Relaxed structures: In2GaAlO6

Shear strain was applied to In2GaAlO6 between [100] and [010]. The strain is the decrease of the right angle between them, in hundredths of a radian. Indices refer to the conventional cell of the ordered crystal (Cm). Only the atoms relaxed in the strained cells.

In2GaAlO6 (Cm), +1.12% shear strain between [100] and [010], relaxed in PBEsol (VASP):
10
Lattice="0.0179 3.2017 0 -1.1837 -0.0066 5.8531 6.455 -1.5647 -0.0006" pbc="T T T"
O 1.959 0.004 0.523
Al 5.069 1.629 1.222
O 5.896 0.024 1.457
In 1.605 1.607 1.828
O 3.781 1.623 2.488
O 1.546 0.008 3.336
In 3.66 0.024 4.032
O -0.67 1.606 4.351
Ga 0.211 0.001 4.645
O 3.39 1.627 5.38

In2GaAlO6 (Cm), +2.25% shear strain between [100] and [010], relaxed in PBEsol (VASP):
10
Lattice="0.036 3.2017 0 -1.1837 -0.0133 5.8531 6.446 -1.5281 -0.0006" pbc="T T T"
O 1.959 0.007 0.523
Al 5.077 1.659 1.221
O 5.896 0.05 1.457
In 1.613 1.613 1.828
O 3.79 1.646 2.488
O 1.546 0.015 3.335
In 3.66 0.048 4.032
O -0.661 1.61 4.353
Ga 0.212 0 4.645
O 3.399 1.653 5.379

In2GaAlO6 (Cm), +3.38% shear strain between [100] and [010], relaxed in PBEsol (VASP):
10
Lattice="0.0541 3.2017 0 -1.1837 -0.02 5.8531 6.437 -1.4916 -0.0006" pbc="T T T"
O 1.959 0.01 0.524
Al 5.086 1.688 1.221
O 5.895 0.075 1.456
In 1.622 1.618 1.828
O 3.799 1.669 2.488
O 1.546 0.023 3.335
In 3.661 0.073 4.032
O -0.651 1.614 4.353
Ga 0.212 0 4.646
O 3.407 1.68 5.379
